Relaxed structures: Y3AlO6

In Y3AlO6, a fraction x of the Y atoms was replaced by In. Every composition used one cell of 10 atoms with 3 of these sites, and the atoms and the lattice relaxed.

Y3AlO6 (R3), relaxed in r2SCAN (VASP):
{"group": "R3", "cell": {"a": 5.54, "c": 14.231}, "sites": [["Al", "3a", 0, 0, 0.6511], ["O", "9b", 0.025, 0.2856, 0.7405], ["O", "9b", 0.0585, 0.7174, 0.2503], ["Y", "3a", 0, 0, 0.1427], ["Y", "3a", 0, 0, 0.3649], ["Y", "3a", 0, 0, 0.8688]]}

Y2InAlO6 (R3), relaxed in r2SCAN (VASP):
{"group": "R3", "cell": {"a": 5.48, "c": 13.833}, "sites": [["Al", "3a", 0, 0, 0.3505], ["In", "3a", 0, 0, 0.8555], ["O", "9b", 0.0056, 0.6072, 0.0853], ["O", "9b", 0.0782, 0.373, 0.9268], ["Y", "3a", 0, 0, 0.1279], ["Y", "3a", 0, 0, 0.63]]}

Y2InAlO6 (R3), relaxed in PBEsol (VASP):
{"group": "R3", "cell": {"a": 5.467, "c": 13.838}, "sites": [["Al", "3a", 0, 0, 0.3507], ["In", "3a", 0, 0, 0.8561], ["O", "9b", 0.0038, 0.6086, 0.0848], ["O", "9b", 0.0764, 0.3746, 0.9261], ["Y", "3a", 0, 0, 0.1289], ["Y", "3a", 0, 0, 0.6315]]}

YIn2AlO6 (R3), relaxed in r2SCAN (VASP):
{"group": "R3", "cell": {"a": 5.387, "c": 14.38}, "sites": [["Al", "3a", 0, 0, 0.3469], ["In", "3a", 0, 0, 0.136], ["In", "3a", 0, 0, 0.6447], ["O", "9b", 0.0011, 0.2777, 0.2574], ["O", "9b", 0.0064, 0.634, 0.0803], ["Y", "3a", 0, 0, 0.8594]]}

YIn2AlO6 (R3), relaxed in PBEsol (VASP):
{"group": "R3", "cell": {"a": 5.382, "c": 14.353}, "sites": [["Al", "3a", 0, 0, 0.3469], ["In", "3a", 0, 0, 0.1356], ["In", "3a", 0, 0, 0.6442], ["O", "9b", 0.0052, 0.6323, 0.0808], ["O", "9b", 0.0561, 0.3888, 0.9241], ["Y", "3a", 0, 0, 0.8589]]}

In3AlO6 (R3), relaxed in r2SCAN (VASP):
{"group": "R3", "cell": {"a": 5.334, "c": 14.083}, "sites": [["Al", "3a", 0, 0, 0.349], ["In", "3a", 0, 0, 0.1354], ["In", "3a", 0, 0, 0.6413], ["In", "3a", 0, 0, 0.857], ["O", "9b", 0.0024, 0.6271, 0.0821], ["O", "9b", 0.0592, 0.3796, 0.9237]]}
